Relaxed structures: MgSc2Pt2

Films of MgSc2Pt2 with (100) faces were cut to different thicknesses. Each has the bulk's composition, and bare surfaces. Indices refer to the conventional cell of the ordered crystal (P4/mbm). The in-plane lattice was held at the bulk's, and all atoms relaxed.

MgSc2Pt2 (P4/mbm), relaxed in TM (VASP):
{"group": "P4/mbm", "cell": {"a": 7.485, "c": 3.368}, "sites": [["Mg", "2b", 0, 0, 0.5], ["Pt", "4h", 0.1374, 0.3626, 0.5], ["Sc", "4g", 0.1603, 0.6603, 0]]}

MgSc2Pt2 (P4/mbm), relaxed in LDA (SIESTA):
{"group": "P4/mbm", "cell": {"a": 7.384, "c": 3.316}, "sites": [["Mg", "2b", 0, 0, 0.5], ["Pt", "4h", 0.1394, 0.3606, 0.5], ["Sc", "4g", 0.1584, 0.6584, 0]]}

The (100) surface of MgSc2Pt2 (P4/mbm), 3.7 Å film, relaxed in r2SCAN (VASP):
5
Lattice="7.4662 0 0 0 3.4259 0 0 0 15.3648" pbc="T T F"
Sc 4.54 0 6.421
Pt 2.464 1.713 7.039
Mg 0 1.713 7.682
Pt 5.002 1.713 8.326
Sc 2.927 0 8.944

The (100) surface of MgSc2Pt2 (P4/mbm), 3.7 Å film, relaxed in PBEsol (VASP):
5
Lattice="7.4522 0 0 0 3.3627 0 0 0 15.3648" pbc="T T F"
Sc 4.554 0 6.437
Pt 2.474 1.681 7.008
Mg 0 1.681 7.682
Pt 4.979 1.681 8.357
Sc 2.899 0 8.928

The (100) surface of MgSc2Pt2 (P4/mbm), 3.7 Å film, relaxed in TM (VASP):
5
Lattice="7.4744 0 0 0 3.374 0 0 0 15.3648" pbc="T T F"
Sc 4.65 0 6.498
Pt 2.499 1.687 6.896
Mg 0 1.687 7.682
Pt 4.975 1.687 8.468
Sc 2.824 0 8.866

The (100) surface of MgSc2Pt2 (P4/mbm), 3.7 Å film, relaxed in LDA (SIESTA):
5
Lattice="7.3836 0 0 0 3.3166 0 0 0 15.3648" pbc="T T F"
Sc 4.532 0 6.462
Pt 2.456 1.658 6.991
Mg 0 1.658 7.682
Pt 4.928 1.658 8.373
Sc 2.852 0 8.903

The (100) surface of MgSc2Pt2 (P4/mbm), 7.5 Å film, relaxed in r2SCAN (VASP):
10
Lattice="7.4662 0 0 0 3.4259 0 0 0 19.0909" pbc="T T F"
Sc 4.615 0 6.516
Pt 2.624 1.713 6.854
Mg 0.063 1.713 7.6
Pt 4.959 1.713 8.548
Sc 2.672 0 8.993
Sc 6.405 0 10.097
Pt 1.225 1.713 10.543
Mg 3.796 1.713 11.491
Pt 6.357 1.713 12.237
Sc 0.882 0 12.574

The (100) surface of MgSc2Pt2 (P4/mbm), 7.5 Å film, relaxed in PBEsol (VASP):
10
Lattice="7.4522 0 0 0 3.3627 0 0 0 19.0909" pbc="T T F"
Sc 4.626 0 6.522
Pt 2.628 1.681 6.852
Mg 0.062 1.681 7.609
Pt 4.921 1.681 8.567
Sc 2.667 0 8.989
Sc 6.393 0 10.102
Pt 1.195 1.681 10.524
Mg 3.788 1.681 11.482
Pt 6.355 1.681 12.238
Sc 0.899 0 12.569

The (100) surface of MgSc2Pt2 (P4/mbm), 7.5 Å film, relaxed in TM (VASP):
10
Lattice="7.4744 0 0 0 3.374 0 0 0 19.0909" pbc="T T F"
Sc 4.691 0 6.521
Pt 2.645 1.687 6.811
Mg 0.059 1.687 7.633
Pt 4.9 1.687 8.592
Sc 2.654 0 8.971
Sc 6.391 0 10.12
Pt 1.163 1.687 10.499
Mg 3.796 1.687 11.458
Pt 6.382 1.687 12.28
Sc 0.954 0 12.57

The (100) surface of MgSc2Pt2 (P4/mbm), 7.5 Å film, relaxed in LDA (SIESTA):
10
Lattice="7.3836 0 0 0 3.3166 0 0 0 19.0909" pbc="T T F"
Sc 4.604 0 6.571
Pt 2.611 1.658 6.868
Mg 0.054 1.658 7.627
Pt 4.866 1.658 8.61
Sc 2.632 0 8.985
Sc 6.324 0 10.106
Pt 1.174 1.658 10.481
Mg 3.746 1.658 11.464
Pt 6.303 1.658 12.223
Sc 0.912 0 12.52

The (100) surface of MgSc2Pt2 (P4/mbm), 11.2 Å film, relaxed in r2SCAN (VASP):
15
Lattice="7.4662 0 0 0 3.4259 0 0 0 22.8169" pbc="T T F"
Sc 4.6 0 6.536
Pt 2.583 1.713 6.799
Mg 7.459 1.713 7.653
Pt 4.873 1.713 8.574
Sc 2.575 0 8.936
Sc 6.285 0 10.191
Pt 1.06 1.713 10.398
Mg 3.733 1.713 11.408
Pt 6.406 1.713 12.419
Sc 1.181 0 12.626
Sc 4.892 0 13.881
Pt 2.593 1.713 14.243
Mg 0.007 1.713 15.164
Pt 4.883 1.713 16.018
Sc 2.866 0 16.281

The (100) surface of MgSc2Pt2 (P4/mbm), 11.2 Å film, relaxed in PBEsol (VASP):
15
Lattice="7.4522 0 0 0 3.3627 0 0 0 22.8169" pbc="T T F"
Sc 4.596 0 6.54
Pt 2.58 1.681 6.81
Mg 7.44 1.681 7.664
Pt 4.84 1.681 8.587
Sc 2.572 0 8.941
Sc 6.269 0 10.2
Pt 1.044 1.681 10.401
Mg 3.726 1.681 11.408
Pt 6.409 1.681 12.416
Sc 1.183 0 12.617
Sc 4.88 0 13.876
Pt 2.612 1.681 14.23
Mg 0.012 1.681 15.153
Pt 4.872 1.681 16.007
Sc 2.856 0 16.277

The (100) surface of MgSc2Pt2 (P4/mbm), 11.2 Å film, relaxed in LDA (SIESTA):
15
Lattice="7.3836 0 0 0 3.3166 0 0 0 22.8169" pbc="T T F"
Sc 4.564 0 6.603
Pt 2.557 1.658 6.853
Mg 7.362 1.658 7.685
Pt 4.788 1.658 8.647
Sc 2.541 0 8.963
Sc 6.209 0 10.221
Pt 1.024 1.658 10.394
Mg 3.692 1.658 11.408
Pt 6.36 1.658 12.423
Sc 1.175 0 12.596
Sc 4.842 0 13.854
Pt 2.596 1.658 14.17
Mg 0.022 1.658 15.132
Pt 4.826 1.658 15.964
Sc 2.819 0 16.214

The (100) surface of MgSc2Pt2 (P4/mbm), 14.9 Å film, relaxed in r2SCAN (VASP):
20
Lattice="7.4662 0 0 0 3.4259 0 0 0 26.543" pbc="T T F"
Sc 4.633 0 6.526
Pt 2.619 1.713 6.797
Mg 0.034 1.713 7.668
Pt 4.909 1.713 8.568
Sc 2.616 0 8.933
Sc 6.312 0 10.188
Pt 1.087 1.713 10.389
Mg 3.771 1.713 11.425
Pt 6.413 1.713 12.41
Sc 1.203 0 12.598
Sc 4.937 0 13.945
Pt 2.68 1.713 14.133
Mg 0.038 1.713 15.118
Pt 4.82 1.713 16.154
Sc 2.579 0 16.355
Sc 6.349 0 17.61
Pt 1.175 1.713 17.975
Mg 3.767 1.713 18.875
Pt 6.353 1.713 19.746
Sc 0.9 0 20.017

The (100) surface of MgSc2Pt2 (P4/mbm), 14.9 Å film, relaxed in PBEsol (VASP):
20
Lattice="7.4522 0 0 0 3.3627 0 0 0 26.543" pbc="T T F"
Sc 4.633 0 6.54
Pt 2.62 1.681 6.814
Mg 0.029 1.681 7.676
Pt 4.875 1.681 8.594
Sc 2.612 0 8.943
Sc 6.301 0 10.201
Pt 1.07 1.681 10.394
Mg 3.765 1.681 11.43
Pt 6.422 1.681 12.413
Sc 1.207 0 12.599
Sc 4.933 0 13.944
Pt 2.696 1.681 14.13
Mg 0.039 1.681 15.113
Pt 4.796 1.681 16.149
Sc 2.575 0 16.342
Sc 6.338 0 17.6
Pt 1.149 1.681 17.949
Mg 3.755 1.681 18.867
Pt 6.346 1.681 19.729
Sc 0.907 0 20.003

The (100) surface of MgSc2Pt2 (P4/mbm), 14.9 Å film, relaxed in LDA (SIESTA):
20
Lattice="7.3836 0 0 0 3.3166 0 0 0 26.543" pbc="T T F"
Sc 4.61 0 6.634
Pt 2.599 1.658 6.87
Mg 0.016 1.658 7.704
Pt 4.816 1.658 8.681
Sc 2.571 0 8.977
Sc 6.25 0 10.237
Pt 1.057 1.658 10.413
Mg 3.734 1.658 11.44
Pt 6.373 1.658 12.439
Sc 1.201 0 12.604
Sc 4.893 0 13.939
Pt 2.681 1.658 14.104
Mg 0.042 1.658 15.103
Pt 4.749 1.658 16.13
Sc 2.558 0 16.306
Sc 6.263 0 17.566
Pt 1.124 1.658 17.862
Mg 3.707 1.658 18.839
Pt 6.291 1.658 19.673
Sc 0.918 0 19.909
